Trigonal YScP2 from first principles

This crystal was modelled from YScSb2 (R-3m) by replacing Sb by P.

Method
The geometry is from r2SCAN (VASP, 450 eV cutoff) under symmetry constraints. Values from PBEsol (Quantum ESPRESSO) follow a separate relaxation.

Computing times, on virtual CPUs of a shared Intel Xeon server
Method | k-points | One run
r2SCAN (VASP) | 10×10×10 | not given
PBEsol (Quantum ESPRESSO) | 10×10×10 | 2 min on 2 CPUs
rSCAN (VASP) | 10×10×10 | not given
SCAN+rVV10 (VASP) | 10×10×10 | not given
HSE06 (VASP) | 8×8×8 | not given
One run is the wall time to compute the 4-atom cell from scratch, at fixed geometry with those k-points, plus any analysis of its bands, orbitals and charges, which differs between methods. HSE06 (VASP) takes its exact exchange from every second k-point along each axis.

The formation energy's elemental references include orthorhombic P. The thermal expansion is from quasi-harmonic theory to first order, for the perfect crystal. Against 74 measured crystals, r2SCAN's mean coefficient was typically 10% off, and one time in ten 30% or more. PBEsol's was no worse, at 9% and 21%. The phonons were computed in supercells, with k-meshes of their own and a smearing of 0.3 eV. The learned potential's expansion is only a rough guide: typically 10% off PBEsol's, and at times a third or more. A metal's electrons add a small part, which the learned potential leaves out. Against 8 measured crystals, r2SCAN and PBEsol were typically about a fifth too low across the c axis, and a tenth off along it. The c axis is each cell's own axis of highest symmetry.

Structure
The crystal is trigonal (R-3m). Its primitive cell in POSCAR format:
YScP2
1.0
1.948 3.3741 0
-1.948 3.3741 0
0 -2.2494 6.3454
Sc Y P
1 1 2
Direct
0.5 0.5 0.5
0 0 0
0.245 0.245 0.735
0.755 0.755 0.265

Properties
Method | Formation energy (eV/atom) | Volume per atom (Å³) | Mean linear thermal expansion coefficient at 300 K (10⁻⁶/K) | Thermal expansion coefficient across the c axis at 300 K (10⁻⁶/K)
r2SCAN | −1.774 | 20.85 | 9.01 | 9.1
PBEsol | −1.606 | 19.97 | 9.00 | 9.2

It has no band gap in r2SCAN, and the states at the Fermi level are mainly P p, Sc d and Y d. It has none in HSE06 either.

Stability
At 0 K, r2SCAN finds no imaginary vibration at the zone centre.